Relaxed structures: HgIn2Se4

In HgIn2Se4, every Hg atom was replaced by Zn or Cd. Each began in the structure of HgIn2Se4, and the atoms and the lattice relaxed within its symmetry.

HgIn2Se4 (I-4), relaxed in r2SCAN (VASP):
{"group": "I-4", "cell": {"a": 5.945, "c": 11.668}, "sites": [["Hg", "2a", 0, 0, 0], ["In", "2b", 0, 0, 0.5], ["In", "2d", 0, 0.5, 0.75], ["Se", "8g", 0.2253, 0.2627, 0.3625]]}

ZnIn2Se4 (I-4), relaxed in PBE (GPAW):
{"group": "I-4", "cell": {"a": 5.799, "c": 11.743}, "sites": [["In", "2b", 0, 0, 0.5], ["In", "2d", 0, 0.5, 0.75], ["Se", "8g", 0.2182, 0.7385, 0.1306], ["Zn", "2a", 0, 0, 0]]}
